Computed properties of NaInW2O8 (I-4)

NaInW2O8 was derived from NaScW2O8 (I-4; itself made from CaWO4 by substitution) by replacing Sc by In.

How was it computed?
The geometry is from r2SCAN (VASP, 520 eV cutoff) under symmetry constraints. Single-point runs followed with mBJ (VASP). Values from PBE (Quantum ESPRESSO) follow a separate relaxation.

Computing times, on virtual CPUs of a shared server
Method | k-points | One run
r2SCAN (VASP) | 7×7×7 | not given
r2SCAN (GPAW) | 7×7×7 | 12 min on 8 CPUs
PBE (Quantum ESPRESSO) | 7×7×7 | not given
mBJ (VASP) | 7×7×7 | not given
One run is the wall time to compute the 12-atom cell from scratch, at fixed geometry with those k-points, plus any analysis of its bands, orbitals and charges, which differs between methods.

A machine-learned potential finds that this structure, once disturbed, distorts and gains at least 43 meV per atom. Spin-orbit coupling is left out of the properties listed below, though the crystal holds W.

Where are the atoms?
The crystal is tetragonal, I-4 (No. 82), with a = 5.107 Å, c = 11.002 Å. Its sites are O 8g (0.246, 0.158, 0.0922), 8g (0.175, 0.253, 0.3344); Na 2b (0, 0, 1/2); In 2d (1/2, 0, 1/4); W 2c (0, 1/2, 1/4), 2a (0, 0, 0). Na has 8 O at 2.40 to 2.41 Å; In has 8 O at 2.30 to 2.31 Å; W has 4 O at 1.80 Å.

What does the calculation predict?
Band gap (eV): r2SCAN gives 2.64, mBJ gives 3.73, PBE gives 2.02
Formation energy (eV/atom): r2SCAN gives −2.201, PBE gives −1.970
Volume per atom (Å³): r2SCAN gives 11.96, PBE gives 12.46
Harmonic-mean electron mass (m_e): r2SCAN gives 0.873

In r2SCAN the gap is indirect; the valence edge is mainly O p; the conduction edge is mainly W d and In s.

What has been measured?
A sample of this composition has been made, with a cell that fits P2/c (Klevtsov et al., 1970).

What is known of its stability?
At 0 K, the machine-learned potential PET-MAD-S 1.6 finds no imaginary vibration at the zone centre.